Computed properties of PdGeSe4 (P2/m)

The starting structure is a calculated one from the Alexandria database (agm005813332).

The geometry is from rVV10 (our DFT code, 420 eV cutoff) under symmetry constraints. Single-point runs followed with the hybrid HSE06+D3(BJ) (our DFT code) and MS-B86bl (VASP). Values from r2SCAN+D3(BJ) (GPAW) follow a separate relaxation.

Computing times, on virtual CPUs of a shared AMD EPYC server
Method | k-points | One run
rVV10 (our DFT code) | 10×7×6 | 1.9 min on 1 CPU
MS-B86bl (VASP) | 10×7×6 | not given
r2SCAN+D3(BJ) (GPAW) | 10×7×6 | not given
HSE06+D3(BJ) (our DFT code) | 10×7×6 | 5.3 min on 8 CPUs
HSE12s (our DFT code) | 10×7×6 | 4.5 min on 8 CPUs
PBEsol+DMFT (w2dynamics) | 10×6×6 | not given
One run is the wall time to compute the 6-atom cell from scratch, at fixed geometry with those k-points, plus any analysis of its bands, orbitals and charges, which differs between methods. DMFT's k-points and times are for primitive cells, which can have fewer atoms, and one run covers its bands and all the iterations of its loop.

HSE06+D3(BJ) tends to make a metal's bands too wide and its moments too large, so a GGA is often nearer to measurement. MS-B86bl is a meta-GGA “made simple”, meant for molecules on metals. The density of states is a broadened average over interpolated bands, and can be 20% or more from the value at the Fermi level itself. The geometry comes from the rVV10 functional, which tends to make lattice constants too large, by up to about 3%.

The crystal is monoclinic (P2/m). Its primitive cell in extended XYZ format, in Å:
6
Lattice="0 -3.7296 -0.0002 2.0224 -0.0003 -5.7425 6.448 0 0.0264" pbc="T T T"
Ge 3.224 -1.865 0.013
Se 2.108 -3.729 -1.466
Se 6.363 -0.001 -4.251
Se 3.068 -1.865 -4.328
Se 5.402 -1.865 -1.389
Pd 0 0 0

Property | Method and value
Formation energy (eV/atom) | rVV10 gives −0.182, r2SCAN+D3(BJ) gives −0.271
Volume per atom (Å³) | rVV10 gives 23.05, r2SCAN+D3(BJ) gives 22.29
Bulk modulus (GPa) | rVV10 gives 40
Density of states at E_F (states/eV per atom) | rVV10 gives 0.32, HSE06+D3(BJ) gives 0.12, MS-B86bl gives 0.22, r2SCAN+D3(BJ) gives 0.13
Shear modulus (GPa) | rVV10 gives 16
Highest phonon at Γ (cm⁻¹) | rVV10 gives 232

It has no band gap in rVV10, and the states at the Fermi level are mainly Se p. It has none in HSE06+D3(BJ) or HSE12s either. Dynamical mean-field theory (PBEsol+DMFT in w2dynamics; U = 5.1 eV and J = 0.7 eV on Pd d; a static U of 3 eV on Se p) describes the paramagnet at 600 K. Such results depend on U and J, and some true Mott insulators stay metals. The paramagnet is a Fermi liquid. It has a mass enhancement of 1.0 and no large unscreened d moment.

At 0 K, rVV10 finds no imaginary vibration at the zone centre.